Relaxed structures: ZnAl2SeTe3

One point defect at a time was put into ZnAl2SeTe3: Se-on-Al antisite (site 1 of 2); Zn vacancy. The perfect cell has 35 atoms. Its lattice was held, and the atoms relaxed.

ZnAl2SeTe3 (P1), relaxed in r2SCAN:
35
Lattice="2.8986 8.8757 5.8219 -8.8712 2.9234 5.8234 -2.729 -8.9611 5.8233" pbc="T T T"
Al 0.019 2.828 2.82
Te -1.451 -4.645 4.264
Te -4.344 -1.486 4.26
Te -1.554 1.299 4.264
Zn -2.733 -8.955 5.825
Zn -2.836 -3.011 5.825
Al -5.968 -0.161 5.844
Al -0.032 -0.157 5.843
Zn -2.939 2.933 5.824
Al -0.135 5.788 5.843
Se -7.313 -1.582 7.276
Se -1.377 -1.578 7.275
Se -7.416 4.362 7.276
Se -1.48 4.366 7.275
Te -4.378 -4.547 7.368
Te -4.48 1.397 7.367
Te 1.353 7.345 7.367
Al -8.75 -0.193 8.644
Al -2.813 -0.189 8.643
Al -2.916 5.755 8.643
Te -7.176 -4.503 10.083
Te -4.386 -1.718 10.087
Te -7.279 1.442 10.082
Te -1.343 1.446 10.082
Te -4.489 4.227 10.087
Te -7.382 7.386 10.082
Te -4.591 10.171 10.087
Zn -5.771 -0.083 11.647
Zn -5.874 5.861 11.647
Al -8.8 -3.178 11.667
Al -2.967 2.771 11.666
Se -4.312 1.35 13.098
Te -7.312 -1.62 13.19
Te -7.415 4.325 13.19
Al -5.748 2.738 14.466

A neutral Se-on-Al antisite (site 1 of 2) in ZnAl2SeTe3 (P1), 35-atom cell, spin-polarized, relaxed in r2SCAN:
35
Lattice="2.8986 8.8757 5.8219 -8.8712 2.9234 5.8234 -2.729 -8.9611 5.8233" pbc="T T T"
Se -0.263 3.083 3.151
Te -1.414 -4.672 4.221
Te -4.328 -1.467 4.244
Te -1.697 1.225 4.44
Zn -2.786 -3.043 5.753
Al -5.963 -0.156 5.838
Al -0.014 -0.207 5.901
Zn -3.024 2.959 5.931
Al -0.129 5.881 5.949
Se -7.198 4.175 7.127
Te -4.574 -4.346 7.194
Se -7.306 -1.561 7.287
Se -1.39 -1.63 7.289
Se -1.48 4.386 7.304
Te -4.537 1.378 7.437
Te 1.414 7.448 7.379
Al -8.753 -0.158 8.642
Al -2.822 -0.214 8.645
Al -2.938 5.791 8.622
Te -7.086 -4.556 9.989
Te -1.326 1.424 10.043
Te -4.522 4.246 10.042
Te -4.582 10.091 10.009
Te -4.38 -1.751 10.097
Te -7.275 1.464 10.09
Te -7.314 7.509 10.222
Zn -11.472 -6.002 11.587
Al -8.766 -3.302 11.582
Zn -5.791 -0.108 11.63
Al -2.977 2.754 11.582
Zn -5.837 5.831 11.695
Se -4.281 1.317 13.037
Te -7.348 -1.657 13.122
Te -7.393 4.298 13.21
Al -5.703 2.679 14.436

A neutral Se-on-Al antisite (site 1 of 2) in ZnAl2SeTe3 (P1), 35-atom cell, spin-polarized, relaxed in PBEsol:
35
Lattice="2.863 8.7671 5.7642 -8.7692 2.8867 5.7708 -2.704 -8.8445 5.759" pbc="T T T"
Se -0.289 3.082 3.078
Te -1.449 -4.647 4.178
Te -4.233 -1.427 4.195
Te -1.769 1.155 4.295
Zn -2.744 -2.997 5.727
Al -5.896 -0.155 5.793
Al -0.053 -0.18 5.798
Zn -8.643 2.915 5.759
Zn -2.97 2.904 5.842
Al -0.104 5.781 5.847
Te -4.565 -4.236 7.176
Se -7.196 -1.599 7.246
Se -1.333 -1.636 7.248
Se -7.097 4.086 7.162
Se -1.413 4.265 7.229
Te 1.359 7.372 7.335
Te -4.512 1.417 7.39
Al -2.876 5.697 8.529
Al -8.655 -0.17 8.571
Al -2.792 -0.2 8.561
Te -6.999 -4.457 9.875
Te -1.266 1.438 9.937
Te -4.499 4.168 9.925
Te -4.584 9.951 9.911
Te -4.379 -1.748 9.967
Te -7.161 1.483 9.962
Te -7.148 7.49 10.023
Al -8.68 -3.267 11.504
Zn -5.726 -0.091 11.512
Al -2.945 2.717 11.482
Zn -5.792 5.794 11.542
Se -4.217 1.263 12.948
Te -7.274 -1.601 13.022
Te -7.354 4.302 13.072
Al -5.668 2.667 14.285

A neutral Zn vacancy in ZnAl2SeTe3 (P1), 35-atom cell, spin-polarized, relaxed in r2SCAN:
34
Lattice="2.8986 8.8757 5.8219 -8.8712 2.9234 5.8234 -2.729 -8.9611 5.8233" pbc="T T T"
Al 0.085 2.841 2.786
Te -1.44 -4.628 4.241
Te -4.264 -1.497 4.225
Te -1.539 1.34 4.244
Te 1.476 4.489 4.306
Zn -2.814 -3.03 5.825
Al -5.928 -0.2 5.808
Al -0.056 -0.143 5.825
Zn -2.953 2.927 5.811
Al -0.175 5.799 5.872
Te 1.341 7.428 7.246
Se -7.314 -1.575 7.259
Se -1.387 -1.569 7.27
Se -7.387 4.413 7.283
Se -1.522 4.356 7.289
Te -4.365 -4.536 7.365
Te -4.497 1.399 7.362
Al -2.838 -0.196 8.65
Al -8.788 -0.138 8.559
Al -2.912 5.776 8.662
Te -4.587 10.082 10.038
Te -7.232 -4.504 10.127
Te -4.448 -1.739 10.076
Te -7.309 1.463 10.052
Te -4.47 4.22 10.084
Te -1.31 1.065 10.378
Zn -5.755 -0.024 11.614
Al -2.903 2.764 11.634
Al -8.845 -3.127 11.744
Zn -5.887 5.85 11.658
Se -4.293 1.38 13.073
Te -7.265 -1.513 13.228
Te -7.448 4.317 13.208
Al -5.76 2.719 14.452

A neutral Zn vacancy in ZnAl2SeTe3 (P1), 35-atom cell, spin-polarized, relaxed in PBEsol:
34
Lattice="2.863 8.7671 5.7642 -8.7692 2.8867 5.7708 -2.704 -8.8445 5.759" pbc="T T T"
Al 0.096 2.82 2.741
Te -4.165 -1.434 4.118
Te -1.475 -4.604 4.16
Te -1.556 1.313 4.164
Zn -2.778 -2.975 5.744
Al -5.862 -0.151 5.734
Al -0.051 -0.137 5.755
Zn -2.917 2.905 5.752
Al -0.199 5.718 5.79
Se -7.197 -1.581 7.205
Se -1.326 -1.601 7.214
Se -1.463 4.248 7.247
Se -7.293 4.296 7.212
Te 1.241 7.403 7.209
Te -4.343 -4.43 7.291
Te -4.432 1.418 7.328
Al -8.701 -0.13 8.46
Al -2.894 5.715 8.539
Al -2.77 -0.199 8.58
Te -4.459 -1.737 9.933
Te -7.186 1.478 9.911
Te -7.083 -4.398 9.967
Te -4.46 4.141 9.955
Te -7.252 7.372 9.999
Te -4.598 10.044 10.055
Te -1.243 0.955 10.388
Zn -5.721 -0.036 11.507
Al -2.876 2.709 11.514
Zn -5.816 5.784 11.548
Al -8.724 -3.11 11.598
Se -4.252 1.318 12.977
Te -7.26 -1.47 13.101
Te -7.402 4.312 13.105
Al -5.731 2.683 14.35
